Relaxed structures: BaAlSiH

Biaxial strain was applied to BaAlSiH in the (0001) plane. Positive strain is tensile. The atoms and the rest of the lattice relaxed, so that the only stress is the imposed one.

BaAlSiH (P3m1), -0.8% biaxial strain in the (0001) plane, relaxed in PBEsol:
{"group": "P3m1", "cell": {"a": 4.265, "c": 5.106}, "sites": [["Al", "1a", 0, 0, 0.468], ["Ba", "1b", "1/3", "2/3", 0.0044], ["H", "1a", 0, 0, 0.126], ["Si", "1c", "2/3", "1/3", 0.5446]]}

BaAlSiH (P3m1), -1.6% biaxial strain in the (0001) plane, relaxed in PBEsol:
{"group": "P3m1", "cell": {"a": 4.231, "c": 5.141}, "sites": [["Al", "1a", 0, 0, 0.467], ["Ba", "1b", "1/3", "2/3", 0.0038], ["H", "1a", 0, 0, 0.1273], ["Si", "1c", "2/3", "1/3", 0.5448]]}

BaAlSiH (P3m1), -2.4% biaxial strain in the (0001) plane, relaxed in PBEsol:
{"group": "P3m1", "cell": {"a": 4.196, "c": 5.176}, "sites": [["Al", "1a", 0, 0, 0.4659], ["Ba", "1b", "1/3", "2/3", 0.0032], ["H", "1a", 0, 0, 0.1286], ["Si", "1c", "2/3", "1/3", 0.5452]]}

BaAlSiH (P3m1), -2.4% biaxial strain in the (0001) plane, other dimensions held, relaxed in PBEsol:
{"group": "P3m1", "cell": {"a": 4.196, "c": 5.072}, "sites": [["Al", "1a", 0, 0, 0.4683], ["Ba", "1b", "1/3", "2/3", 0.0046], ["H", "1a", 0, 0, 0.125], ["Si", "1c", "2/3", "1/3", 0.545]]}
